Computed properties of CsAgPdSe2 (Imm2)

CsAgPdSe2 was built from CsKPdSe2 (Imm2) by replacing K by Ag.

We optimised the atoms and lattice with plane-wave HSE06 in our DFT code, keeping the symmetry. We then ran TASK (VASP) on the result. For comparison we relaxed it with r2SCAN (our DFT code) and the machine-learned potential MACE-MPA-0.

Computing times, on virtual CPUs of a shared AMD EPYC server
Method | k-points | One run
HSE06 (our DFT code) | 10×10×10 | 2.1 min on 16 CPUs
r2SCAN (our DFT code) | 10×10×10 | 3.3 min on 1 CPU
TASK (VASP) | 10×10×10 | not given
MACE-MPA-0 | n/a | under 1 s on 1 CPU
One run is the wall time to compute the 5-atom cell from scratch, at fixed geometry with those k-points, plus any analysis of its bands, orbitals and charges, which differs between methods.

A machine-learned potential finds that this structure, once disturbed, distorts and gains at least 185 meV per atom. TASK is a meta-GGA for band gaps, whose exchange depends strongly on the kinetic energy density, with LDA correlation.

Band gap (eV): HSE06 gives 0.74, r2SCAN gives 0.25, TASK gives 0.95
Formation energy (eV/atom): HSE06 gives −0.526, r2SCAN gives −0.473, MACE-MPA-0 gives −0.396
Volume per atom (Å³): HSE06 gives 30.51, r2SCAN gives 29.72, MACE-MPA-0 gives 31.56
Harmonic-mean electron mass (m_e): HSE06 gives 0.312, TASK gives 0.404
Harmonic-mean hole mass (m_e): HSE06 gives 0.64, TASK gives 0.94
Highest TO phonon at Γ (cm⁻¹): MACE-MPA-0 gives 220

In HSE06 the gap is indirect. Local-orbital LDA in the program SIESTA disagrees on the volume per atom, giving 26.21 Å³. PBEsol in our DFT code disagrees on the band gap, giving 0.00 eV.

At 0 K, PBEsol in our DFT code finds it unstable against strain.

{"space_group": "Imm2 (No. 44)", "abc_angstrom": [3.791, 8.068, 9.974], "angles": [90, 90, 90], "sites": [["Ag", "2a", 0, 0, 0.5487], ["Se", "4d", 0, 0.2009, 0.3274], ["Pd", "2b", 0.5, 0, 0.3273], ["Cs", "2a", 0, 0, 0.003]]}